Relaxed structures from a DFT study of interstitial B in GaN (P63mc)

They can include metastable forms and reference structures, such as a clean host or a free molecule. Learned potentials proposed many of the starting structures, and made any amorphous part.

A periodic cell (BGa36N36, charge +3), relaxed in r2SCAN:
73
Lattice="9.5516 0 0 4.7758 8.2719 0 0 0 10.3689" pbc="T T T"
B 14.32 8.262 1.825
N 9.557 1.499 1.914
N 3.22 1.856 1.931
N 6.332 1.858 1.931
N 4.778 4.548 1.93
N 7.943 4.583 1.941
N 11.16 4.584 1.942
N 9.552 7.367 1.942
N 6.082 7.521 1.911
N 13.017 7.513 1.917
Ga 4.776 0.934 2.612
Ga 3.199 3.664 2.612
Ga 6.353 3.665 2.614
Ga 9.551 3.746 2.615
Ga 8.02 6.395 2.615
Ga 11.083 6.396 2.617
Ga 1.78 1.025 2.753
Ga 7.771 1.029 2.757
Ga 4.778 6.209 2.757
N 4.781 0.925 4.548
N 3.193 3.675 4.549
N 9.557 3.662 4.523
N 7.95 6.442 4.523
N 11.163 6.443 4.524
N 1.612 0.929 4.616
N 7.948 0.93 4.618
N 6.368 3.674 4.55
N 4.782 6.414 4.619
Ga 9.557 1.847 5.227
Ga 3.217 1.856 5.245
Ga 6.343 1.856 5.247
Ga 4.78 4.561 5.248
Ga 7.952 4.59 5.196
Ga 11.16 4.59 5.196
Ga 6.38 7.35 5.227
Ga 9.556 7.368 5.195
Ga 12.735 7.35 5.228
N 7.962 4.592 7.138
N 11.141 4.592 7.138
N 9.551 7.346 7.137
N 3.193 1.839 7.162
N 6.357 1.84 7.164
N 9.551 1.841 7.153
N 4.776 4.579 7.165
N 6.373 7.345 7.153
N 12.73 7.345 7.154
Ga 1.601 0.92 7.75
Ga 4.775 0.913 7.788
Ga 7.95 0.921 7.751
Ga 3.182 3.673 7.788
Ga 6.37 3.673 7.788
Ga 9.551 3.68 7.773
Ga 4.776 6.419 7.752
Ga 7.967 6.425 7.772
Ga 11.137 6.426 7.772
N 1.608 0.925 9.704
N 4.781 0.917 9.736
N 7.954 0.926 9.706
N 3.187 3.678 9.735
N 6.374 3.677 9.735
N 4.781 6.421 9.707
N 9.556 3.68 9.752
N 7.968 6.43 9.751
N 11.145 6.432 9.751
Ga 9.558 1.834 10.236
Ga 6.37 7.356 10.234
Ga 12.742 7.354 10.233
Ga 3.194 1.842 10.335
Ga 6.367 1.842 10.336
Ga 4.781 4.588 10.335
Ga 7.952 4.588 10.345
Ga 11.159 4.589 10.345
Ga 9.556 7.366 10.346

A periodic cell (BGa36N36, charge +1), relaxed in r2SCAN:
73
Lattice="9.5516 0 0 4.7758 8.2719 0 0 0 10.3689" pbc="T T T"
B 9.558 1.831 1.397
N 3.176 1.833 1.919
N 6.379 1.834 1.917
N 4.776 4.593 1.93
N 7.967 4.588 1.921
N 11.139 4.587 1.92
N 6.367 7.358 1.922
N 9.554 7.35 1.926
N 12.741 7.359 1.918
Ga 4.778 0.918 2.554
Ga 3.187 3.675 2.571
Ga 6.366 3.676 2.569
Ga 4.777 6.428 2.57
Ga 7.962 6.432 2.555
Ga 11.147 6.431 2.554
Ga 1.783 0.806 2.732
Ga 7.773 0.808 2.729
N 9.557 1.84 2.679
Ga 9.552 3.895 2.733
N 4.783 0.919 4.502
N 3.19 3.677 4.515
N 6.373 3.679 4.513
N 4.783 6.433 4.514
N 7.968 6.436 4.503
N 11.15 6.436 4.503
N 1.65 0.89 4.633
N 7.915 0.891 4.629
N 9.557 3.738 4.634
Ga 9.558 1.84 5.127
Ga 3.231 1.857 5.191
Ga 6.333 1.859 5.189
Ga 4.781 4.596 5.164
Ga 7.928 4.624 5.19
Ga 11.185 4.623 5.192
Ga 6.379 7.308 5.19
Ga 12.739 7.309 5.189
Ga 9.559 7.355 5.156
N 9.553 1.834 7.105
N 3.215 1.853 7.114
N 6.339 1.854 7.112
N 4.777 4.591 7.115
N 7.93 4.61 7.114
N 11.175 4.608 7.116
N 6.37 7.312 7.113
N 9.554 7.35 7.112
N 12.739 7.313 7.112
Ga 1.634 0.89 7.641
Ga 7.919 0.891 7.641
Ga 9.552 3.72 7.643
Ga 4.778 0.913 7.77
Ga 3.195 3.678 7.768
Ga 6.36 3.679 7.766
Ga 4.778 6.419 7.767
Ga 7.965 6.432 7.771
Ga 11.143 6.433 7.77
N 1.661 0.884 9.574
N 7.91 0.888 9.575
N 9.559 3.748 9.578
N 4.784 0.92 9.719
N 3.189 3.677 9.721
N 6.376 3.677 9.718
N 4.783 6.437 9.719
N 7.968 6.435 9.719
N 11.15 6.436 9.719
Ga 9.561 1.84 9.838
Ga 3.179 1.831 10.317
Ga 6.388 1.832 10.315
Ga 4.783 4.597 10.349
Ga 7.979 4.59 10.318
Ga 11.138 4.592 10.318
Ga 6.376 7.369 10.318
Ga 9.559 7.354 10.341
Ga 12.742 7.37 10.316

A periodic cell (BGa36N36, charge -1), relaxed in r2SCAN:
73
Lattice="9.5516 0 0 4.7758 8.2719 0 0 0 10.3689" pbc="T T T"
B 9.56 2.058 1.833
N 3.172 1.857 1.907
N 6.382 1.856 1.909
N 4.777 4.616 1.942
N 7.911 4.684 1.889
N 11.192 4.686 1.885
N 6.412 7.321 1.873
N 12.699 7.317 1.877
N 9.553 7.384 1.926
Ga 4.777 0.957 2.544
Ga 9.553 3.87 2.543
Ga 4.78 6.499 2.546
Ga 3.168 3.709 2.555
Ga 6.385 3.707 2.558
Ga 7.969 6.445 2.561
Ga 11.137 6.446 2.56
Ga 7.746 0.747 2.721
Ga 1.807 0.75 2.716
N 9.551 1.208 2.931
N 4.78 0.936 4.492
N 3.196 3.697 4.509
N 6.367 3.694 4.511
N 9.56 3.732 4.51
N 7.976 6.425 4.51
N 11.137 6.425 4.51
N 4.781 6.468 4.507
N 1.781 0.862 4.656
N 7.782 0.863 4.66
Ga 9.557 1.79 4.888
Ga 4.782 4.629 5.14
Ga 7.973 4.592 5.15
Ga 9.556 7.372 5.139
Ga 3.255 1.878 5.204
Ga 6.307 1.877 5.206
Ga 11.142 4.593 5.151
Ga 6.397 7.318 5.196
Ga 12.716 7.318 5.195
N 9.552 1.824 6.968
N 3.218 1.869 7.133
N 6.337 1.868 7.135
N 4.778 4.607 7.1
N 7.952 4.598 7.094
N 11.154 4.598 7.097
N 6.371 7.319 7.123
N 12.736 7.319 7.124
N 9.553 7.37 7.095
Ga 1.589 0.926 7.642
Ga 7.965 0.926 7.647
Ga 9.553 3.644 7.669
Ga 7.974 6.428 7.746
Ga 11.132 6.429 7.746
Ga 4.777 0.925 7.78
Ga 3.191 3.697 7.759
Ga 6.365 3.696 7.759
Ga 4.777 6.431 7.766
N 1.639 0.902 9.579
N 7.936 0.904 9.588
N 9.56 3.686 9.607
N 4.784 0.93 9.723
N 3.197 3.692 9.708
N 6.371 3.691 9.707
N 4.783 6.44 9.711
N 7.982 6.439 9.684
N 11.135 6.44 9.683
Ga 9.568 1.792 10.232
Ga 3.164 1.841 10.31
Ga 6.405 1.84 10.311
Ga 7.988 4.595 10.314
Ga 11.131 4.596 10.312
Ga 6.389 7.375 10.302
Ga 9.559 7.361 10.338
Ga 12.729 7.373 10.303
Ga 4.784 4.609 10.366

A periodic cell (BGa36N36, atomic moments summing to 0.8 μB), relaxed in r2SCAN:
73
Lattice="9.5516 0 0 4.7758 8.2719 0 0 0 10.3689" pbc="T T T"
B 9.559 2.09 1.684
N 3.169 1.837 1.915
N 6.385 1.838 1.918
N 4.777 4.59 1.935
N 7.92 4.649 1.895
N 11.183 4.65 1.892
N 6.393 7.313 1.9
N 12.716 7.313 1.9
N 9.553 7.368 1.929
Ga 4.777 0.941 2.552
Ga 3.178 3.683 2.562
Ga 6.374 3.683 2.564
Ga 9.553 3.902 2.584
Ga 4.778 6.445 2.558
Ga 7.966 6.436 2.563
Ga 11.141 6.437 2.561
Ga 1.81 0.743 2.729
Ga 7.747 0.743 2.73
N 9.555 1.332 2.77
N 4.782 0.927 4.502
N 3.194 3.682 4.51
N 6.369 3.68 4.513
N 9.559 3.715 4.516
N 7.975 6.426 4.51
N 11.142 6.428 4.509
N 4.782 6.451 4.513
N 1.722 0.868 4.65
N 7.844 0.871 4.65
Ga 9.559 1.799 4.977
Ga 4.781 4.611 5.148
Ga 3.241 1.864 5.204
Ga 6.324 1.863 5.206
Ga 7.959 4.596 5.154
Ga 11.157 4.598 5.153
Ga 6.39 7.309 5.202
Ga 12.726 7.31 5.202
Ga 9.558 7.363 5.151
N 9.553 1.835 7.011
N 3.213 1.861 7.132
N 6.341 1.86 7.134
N 4.777 4.602 7.104
N 7.942 4.607 7.089
N 11.163 4.607 7.089
N 6.368 7.324 7.128
N 12.74 7.324 7.129
N 9.553 7.364 7.105
Ga 9.553 3.682 7.642
Ga 1.598 0.92 7.656
Ga 7.957 0.92 7.66
Ga 4.777 0.921 7.781
Ga 3.19 3.691 7.758
Ga 6.364 3.691 7.758
Ga 4.778 6.426 7.771
Ga 7.97 6.433 7.755
Ga 11.137 6.433 7.754
N 1.627 0.911 9.603
N 7.944 0.915 9.608
N 9.557 3.746 9.569
N 4.785 0.93 9.726
N 3.191 3.688 9.709
N 6.374 3.688 9.709
N 4.783 6.44 9.719
N 7.972 6.451 9.697
N 11.146 6.453 9.696
Ga 9.564 1.871 10.09
Ga 3.171 1.841 10.316
Ga 6.397 1.842 10.319
Ga 7.978 4.607 10.307
Ga 11.138 4.608 10.305
Ga 6.378 7.376 10.316
Ga 9.559 7.362 10.341
Ga 12.74 7.377 10.316
Ga 4.782 4.603 10.357

A periodic cell (BGa36N36, charge +2, atomic moments summing to 0.7 μB), relaxed in r2SCAN:
73
Lattice="9.5516 0 0 4.7758 8.2719 0 0 0 10.3689" pbc="T T T"
Ga 11.154 4.594 0.001
Ga 9.557 7.361 -0.001
B 4.788 8.268 1.729
N 9.563 1.499 1.877
N 3.229 1.859 1.937
N 6.333 1.859 1.935
N 4.78 4.547 1.935
N 6.092 7.519 1.888
N 13.035 7.519 1.858
N 7.949 4.585 1.957
N 11.152 4.586 1.96
N 9.551 7.358 1.958
Ga 4.779 0.92 2.614
Ga 3.189 3.672 2.615
Ga 6.363 3.669 2.616
Ga 9.554 3.722 2.632
Ga 8.001 6.408 2.625
Ga 11.111 6.411 2.636
Ga 1.771 1.021 2.734
Ga 7.791 1.01 2.723
Ga 4.771 6.231 2.726
N 7.954 6.436 4.547
N 1.608 0.928 4.607
N 4.778 0.92 4.554
N 7.95 0.925 4.599
N 3.188 3.675 4.555
N 6.368 3.675 4.555
N 9.553 3.67 4.554
N 4.777 6.417 4.601
N 11.144 6.432 4.563
Ga 9.554 1.848 5.217
Ga 3.214 1.854 5.237
Ga 6.345 1.852 5.233
Ga 4.778 4.564 5.236
Ga 7.955 4.592 5.207
Ga 11.152 4.59 5.211
Ga 6.379 7.347 5.214
Ga 12.725 7.345 5.215
Ga 9.551 7.36 5.208
N 9.551 1.841 7.148
N 6.372 7.346 7.146
N 12.729 7.346 7.147
N 3.195 1.842 7.159
N 6.355 1.841 7.156
N 4.775 4.578 7.158
N 7.958 4.593 7.152
N 11.143 4.59 7.155
N 9.548 7.35 7.155
Ga 1.601 0.921 7.747
Ga 7.949 0.922 7.746
Ga 4.776 6.419 7.746
Ga 4.775 0.914 7.796
Ga 3.181 3.674 7.797
Ga 6.369 3.674 7.793
Ga 9.55 3.679 7.783
Ga 7.963 6.427 7.783
Ga 11.136 6.426 7.78
N 1.615 0.93 9.694
N 4.781 0.916 9.743
N 7.947 0.933 9.69
N 3.185 3.679 9.744
N 6.375 3.678 9.74
N 4.783 6.41 9.69
N 9.555 3.681 9.755
N 7.965 6.433 9.754
N 11.147 6.434 9.752
Ga 9.557 1.828 10.245
Ga 6.362 7.359 10.246
Ga 12.752 7.36 10.237
Ga 3.195 1.842 10.345
Ga 6.367 1.842 10.343
Ga 4.781 4.589 10.343
Ga 7.956 4.592 10.367

A periodic cell (BGa36N36, charge +3), relaxed in r2SCAN:
73
Lattice="9.5516 0 0 4.7758 8.2719 0 0 0 10.3689" pbc="T T T"
Ga 9.575 1.84 0.001
Ga 6.39 7.359 0.003
Ga 11.15 4.557 0.052
Ga 9.53 7.362 0.055
Ga 12.829 7.397 0.11
N 3.182 1.825 1.904
N 6.375 1.828 1.942
N 9.548 1.811 1.946
N 4.779 4.59 1.94
N 7.956 4.58 1.93
N 6.357 7.344 1.947
N 11.142 4.566 2.02
N 9.536 7.349 2.023
N 12.734 7.34 2.05
Ga 4.777 0.957 2.549
Ga 3.227 3.64 2.547
Ga 11.132 6.415 2.489
Ga 1.593 0.908 2.572
Ga 7.957 0.925 2.616
Ga 9.51 3.633 2.562
Ga 6.368 3.666 2.574
Ga 4.791 6.412 2.615
Ga 7.914 6.399 2.564
N 1.598 0.912 4.533
N 4.784 0.985 4.51
N 3.258 3.632 4.507
N 9.514 3.623 4.516
N 6.378 3.671 4.532
N 7.905 6.41 4.518
N 7.946 0.887 4.566
N 4.753 6.424 4.566
Ga 11.175 4.363 4.948
N 11.038 6.358 4.894
Ga 9.38 7.476 4.956
Ga 3.178 1.823 5.17
Ga 9.546 1.799 5.182
Ga 6.391 1.853 5.183
Ga 4.81 4.594 5.182
Ga 7.948 4.577 5.176
Ga 6.343 7.353 5.183
Ga 12.781 7.369 5.247
B 10.564 6.075 6.29
N 11.032 4.845 7.004
N 9.724 7.104 7.008
N 3.209 1.842 7.118
N 6.4 1.816 7.13
N 9.613 1.887 7.13
N 4.783 4.615 7.128
N 7.942 4.571 7.126
N 6.452 7.36 7.132
N 12.856 7.41 7.196
Ga 1.616 0.92 7.784
Ga 4.824 0.952 7.765
Ga 8.03 0.986 7.81
Ga 3.24 3.689 7.761
Ga 6.36 3.661 7.781
Ga 9.524 3.702 7.79
Ga 4.879 6.441 7.81
Ga 7.981 6.378 7.792
Ga 11.44 6.605 8.135
N 1.602 0.916 9.717
N 4.794 0.886 9.697
N 7.981 0.921 9.749
N 3.173 3.695 9.694
N 6.372 3.669 9.717
N 9.575 3.689 9.725
N 4.797 6.438 9.75
N 7.991 6.434 9.726
N 11.186 6.45 9.934
Ga 3.187 1.831 10.324
Ga 6.388 1.84 10.365
Ga 4.794 4.599 10.362
Ga 7.96 4.587 10.357

A periodic cell (BGa36N36, charge +1), relaxed in r2SCAN:
73
Lattice="9.5516 0 0 4.7758 8.2719 0 0 0 10.3689" pbc="T T T"
Ga 3.173 1.847 0.014
Ga 9.55 1.847 0.016
Ga 6.363 1.85 0.018
Ga 4.764 4.598 0.007
Ga 7.964 4.596 0.006
Ga 11.14 4.608 0.012
N 6.361 6.558 1.548
N 9.535 7.368 1.949
N 6.357 1.826 1.967
N 3.188 1.891 1.97
N 9.523 1.89 1.969
N 4.728 4.521 1.963
N 7.991 4.521 1.962
N 11.133 4.619 1.97
N 12.731 7.368 1.952
B 6.362 7.697 2.13
Ga 4.755 0.941 2.609
Ga 7.957 0.941 2.612
Ga 3.156 3.689 2.625
Ga 6.359 3.662 2.596
Ga 9.56 3.689 2.625
Ga 11.132 6.456 2.594
Ga 4.583 6.281 2.653
Ga 8.129 6.286 2.652
Ga 1.581 1.238 2.781
N 6.364 3.694 4.545
N 11.139 6.464 4.541
N 4.763 0.952 4.557
N 7.962 0.954 4.559
N 3.178 3.714 4.571
N 9.551 3.713 4.571
N 4.772 6.461 4.556
N 7.952 6.46 4.556
N 1.586 1.02 4.682
Ga 6.361 1.86 5.202
Ga 4.783 4.603 5.202
Ga 7.946 4.602 5.201
Ga 11.14 4.631 5.211
Ga 6.362 7.41 5.188
Ga 9.561 7.396 5.195
Ga 12.715 7.396 5.195
Ga 3.211 1.895 5.256
Ga 9.514 1.895 5.258
N 4.769 4.592 7.137
N 7.953 4.591 7.135
N 6.359 7.363 7.148
N 9.556 7.378 7.131
N 12.713 7.379 7.131
N 3.188 1.86 7.185
N 6.359 1.852 7.154
N 9.53 1.862 7.187
N 11.137 4.613 7.156
Ga 4.733 6.43 7.72
Ga 7.983 6.428 7.718
Ga 4.774 0.934 7.805
Ga 7.944 0.936 7.804
Ga 1.583 0.951 7.762
Ga 3.175 3.698 7.806
Ga 6.361 3.686 7.795
Ga 9.547 3.699 7.807
Ga 11.135 6.45 7.787
N 1.587 0.914 9.736
N 3.171 3.682 9.749
N 6.363 3.692 9.75
N 9.558 3.68 9.749
N 4.721 6.417 9.662
N 8.008 6.412 9.66
N 11.139 6.445 9.739
N 4.769 0.932 9.755
N 7.957 0.931 9.754
Ga 6.365 7.296 10.037
Ga 9.549 7.364 10.355
Ga 12.728 7.364 10.356

A periodic cell (BGa36N36, atomic moments summing to 0.7 μB), relaxed in r2SCAN:
73
Lattice="9.5516 0 0 4.7758 8.2719 0 0 0 10.3689" pbc="T T T"
Ga 4.792 4.645 0.006
Ga 11.148 4.618 0.001
Ga 6.374 7.429 0.021
Ga 12.742 7.406 -0.001
N 9.315 1.065 1.362
N 3.282 1.875 1.929
N 6.384 1.877 1.916
N 11.161 4.626 1.949
N 7.955 4.663 1.945
N 9.568 7.38 1.949
N 4.799 4.63 1.952
N 12.682 7.26 1.956
N 6.426 7.37 1.976
B 9.801 1.996 2.17
Ga 7.813 0.801 2.578
Ga 4.825 0.943 2.572
Ga 3.201 3.711 2.581
Ga 6.39 3.716 2.576
Ga 11.121 6.42 2.602
Ga 4.801 6.476 2.574
Ga 7.983 6.464 2.596
Ga 1.831 0.878 2.724
Ga 9.545 3.861 2.692
N 4.824 0.95 4.522
N 8.004 0.951 4.506
N 3.213 3.717 4.537
N 6.399 3.724 4.527
N 4.815 6.468 4.528
N 7.996 6.47 4.549
N 11.164 6.469 4.547
N 9.578 3.766 4.634
N 1.686 0.923 4.659
Ga 6.399 1.891 5.144
Ga 9.61 1.888 5.143
Ga 3.264 1.894 5.205
Ga 4.804 4.636 5.178
Ga 7.97 4.65 5.212
Ga 11.193 4.646 5.211
Ga 6.402 7.351 5.211
Ga 9.58 7.39 5.19
Ga 12.772 7.367 5.152
N 3.229 1.889 7.135
N 6.361 1.889 7.076
N 9.566 1.861 7.113
N 4.791 4.635 7.135
N 6.385 7.357 7.143
N 9.567 7.385 7.138
N 12.751 7.353 7.087
N 7.962 4.638 7.151
N 11.173 4.627 7.15
Ga 7.932 0.926 7.647
Ga 1.642 0.937 7.7
Ga 9.565 3.721 7.73
Ga 4.801 0.951 7.771
Ga 3.209 3.715 7.792
Ga 6.377 3.709 7.771
Ga 4.788 6.469 7.789
Ga 7.976 6.47 7.804
Ga 11.161 6.465 7.778
N 7.864 0.911 9.551
N 1.641 0.954 9.637
N 4.784 0.948 9.716
N 3.202 3.72 9.739
N 6.379 3.718 9.721
N 9.554 3.708 9.693
N 4.79 6.489 9.742
N 7.969 6.476 9.744
N 11.152 6.451 9.723
Ga 9.506 1.816 9.999
Ga 3.197 1.874 10.344
Ga 6.375 1.872 10.323
Ga 7.973 4.634 10.367
Ga 9.571 7.383 10.363

A periodic cell (BGa36N36, charge -1), relaxed in r2SCAN:
73
Lattice="9.5516 0 0 4.7758 8.2719 0 0 0 10.3689" pbc="T T T"
Ga 9.568 1.802 0.037
Ga 7.977 4.558 0.031
Ga 11.175 4.552 0.044
Ga 6.35 7.281 0.039
Ga 12.751 7.32 0.046
Ga 9.548 7.353 0.045
Ga 6.395 1.779 0.065
N 2.599 2.11 1.583
N 4.684 3.504 1.621
N 6.576 1.696 1.992
N 9.527 1.841 1.976
B 3.926 2.311 1.97
N 7.939 4.57 1.983
N 11.122 4.71 1.985
N 6.321 7.295 1.997
N 9.509 7.357 1.994
N 12.726 7.391 1.974
Ga 1.555 0.901 2.557
Ga 6.401 3.517 2.58
Ga 9.604 3.666 2.589
Ga 7.939 6.411 2.627
Ga 11.12 6.523 2.614
Ga 8.069 0.872 2.667
Ga 3.342 4.388 2.741
Ga 4.705 6.397 2.719
Ga 4.965 0.865 2.754
N 1.67 0.931 4.521
N 6.394 3.657 4.544
N 9.588 3.675 4.547
N 8.031 0.911 4.615
N 3.238 3.724 4.6
N 8.002 6.42 4.581
N 11.189 6.448 4.579
N 4.883 0.855 4.697
N 4.836 6.515 4.694
Ga 3.27 1.85 5.126
Ga 6.443 1.831 5.238
Ga 9.622 1.843 5.191
Ga 4.85 4.644 5.215
Ga 7.99 4.577 5.192
Ga 11.16 4.606 5.194
Ga 6.438 7.38 5.224
Ga 9.594 7.306 5.265
Ga 12.769 7.362 5.269
N 3.201 1.805 7.106
N 9.579 1.825 7.138
N 11.136 4.599 7.128
N 6.41 1.81 7.175
N 4.828 4.568 7.156
N 7.989 4.567 7.151
N 6.403 7.309 7.171
N 9.571 7.312 7.204
N 12.757 7.321 7.214
Ga 1.601 0.876 7.744
Ga 3.187 3.667 7.676
Ga 4.802 0.899 7.775
Ga 7.998 0.897 7.819
Ga 6.411 3.637 7.798
Ga 9.58 3.653 7.807
Ga 4.804 6.393 7.822
Ga 7.982 6.397 7.827
Ga 11.162 6.407 7.845
N 3.133 3.664 9.573
N 1.523 0.804 9.663
N 4.768 0.91 9.733
N 7.985 0.874 9.745
N 6.425 3.612 9.727
N 9.573 3.645 9.759
N 4.774 6.317 9.796
N 7.967 6.399 9.776
N 11.143 6.416 9.782
Ga 3.084 1.817 10.148
Ga 4.75 4.425 10.283

A periodic cell (BGa70N70, charge +3), relaxed in r2SCAN:
141
Lattice="9.5516 5.5146 -5.1844 3.1839 11.0292 5.1844 11.1435 -2.7573 5.1844" pbc="T T T"
B 9.546 5.511 -3.365
N 8.249 4.762 -3.281
N 10.849 4.764 -3.284
N 9.551 7.013 -3.283
Ga 6.296 3.635 -2.568
Ga 9.552 3.436 -2.453
Ga 7.753 6.555 -2.453
Ga 11.348 6.552 -2.457
N 1.609 0.928 -0.678
N 6.391 3.689 -0.66
N 12.713 3.688 -0.657
N 9.553 9.164 -0.657
N 9.552 3.654 -0.583
N 15.904 3.682 -0.649
N 7.943 6.443 -0.584
N 11.165 6.444 -0.585
N 14.33 6.44 -0.642
N 12.743 9.188 -0.642
N 11.142 11.93 -0.65
Ga 3.202 1.848 -0.038
Ga 6.383 1.833 -0.002
Ga 9.552 1.794 0.047
Ga 12.731 1.83 -0.002
Ga 4.779 4.61 -0.002
Ga 7.958 4.594 0.041
Ga 11.146 4.595 0.04
Ga 14.324 4.61 0.002
Ga 17.492 4.605 -0.033
Ga 6.331 7.374 0.046
Ga 9.553 7.354 0.04
Ga 15.923 7.361 0.006
Ga 7.951 10.11 -0.002
Ga 11.155 10.1 0.002
Ga 14.337 10.108 0.006
Ga 12.735 12.845 -0.033
Ga 12.774 7.374 0.053
N 4.744 -0.899 1.943
N 6.389 1.848 1.942
N 12.745 1.844 1.947
N 3.251 1.877 1.925
N 15.952 1.856 1.939
N 1.593 4.559 1.943
N 4.795 4.609 1.943
N 14.301 4.6 1.946
N 17.443 4.634 1.928
N 19.104 7.322 1.945
N 7.969 10.115 1.947
N 11.134 10.085 1.946
N 12.734 12.789 1.927
N 9.583 12.887 1.938
N 15.893 12.884 1.946
N 9.561 1.832 1.977
N 7.961 4.596 1.966
N 11.134 4.595 1.965
N 9.546 7.345 1.965
N 6.367 7.364 1.976
N 12.735 7.353 1.979
N 15.906 7.36 1.954
N 14.327 10.095 1.954
N 17.507 10.108 1.955
Ga 4.824 0.935 2.599
Ga 7.965 0.919 2.596
Ga 11.156 0.92 2.584
Ga 14.332 0.923 2.577
Ga 3.222 3.71 2.599
Ga 6.373 3.68 2.602
Ga 9.548 3.673 2.609
Ga 12.722 3.678 2.599
Ga 15.869 3.692 2.594
Ga 4.778 6.439 2.596
Ga 7.955 6.433 2.609
Ga 11.142 6.433 2.608
Ga 14.323 6.436 2.604
Ga 17.478 6.468 2.599
Ga 20.695 6.527 2.62
Ga 6.374 9.201 2.583
Ga 9.546 9.179 2.599
Ga 12.735 9.187 2.603
Ga 15.916 9.19 2.596
Ga 19.101 9.195 2.587
Ga 11.131 11.898 2.594
Ga 14.341 11.903 2.599
Ga 17.513 11.945 2.587
Ga 7.965 11.951 2.577
Ga 15.997 14.66 2.62
N 9.533 -1.832 4.508
N 7.957 0.922 4.545
N 14.343 0.925 4.531
N 6.369 3.676 4.545
N 12.73 3.667 4.546
N 15.919 3.682 4.538
N 4.778 6.428 4.545
N 17.51 6.431 4.544
N 3.182 9.17 4.507
N 9.542 9.189 4.546
N 15.923 9.192 4.547
N 19.11 9.183 4.538
N 11.149 11.944 4.538
N 14.326 11.946 4.544
N 7.974 11.957 4.531
N 17.509 11.956 4.539
N 11.15 0.916 4.557
N 9.549 3.671 4.554
N 7.956 6.432 4.554
N 11.136 6.428 4.552
N 14.325 6.428 4.551
N 6.37 9.196 4.556
N 12.73 9.19 4.551
N 20.691 11.944 4.55
Ga 11.142 -0.924 5.048
Ga 4.773 10.109 5.046
Ga 22.284 12.864 5.045
Ga 9.545 1.839 5.17
Ga 12.751 1.837 5.169
Ga 7.957 4.593 5.187
Ga 11.14 4.592 5.186
Ga 14.317 4.591 5.178
Ga 6.366 7.345 5.17
Ga 12.728 7.348 5.175
Ga 9.548 7.35 5.186
Ga 15.912 7.355 5.176
Ga 7.966 10.123 5.169
Ga 11.135 10.102 5.178
Ga 14.326 10.101 5.176
Ga 17.517 10.113 5.167
Ga 20.701 10.097 5.162
Ga 19.096 12.878 5.162
N 11.141 4.586 7.138
N 14.324 4.576 7.127
N 12.726 7.348 7.132
N 9.542 7.356 7.138
N 15.922 7.351 7.132
N 11.124 10.117 7.127
N 14.326 10.113 7.132
N 17.528 10.12 7.12
Ga 14.323 6.42 7.726
Ga 12.72 9.194 7.727
Ga 15.931 9.198 7.725
Ga 12.733 3.673 7.766
Ga 11.133 6.428 7.757
Ga 9.547 9.191 7.767
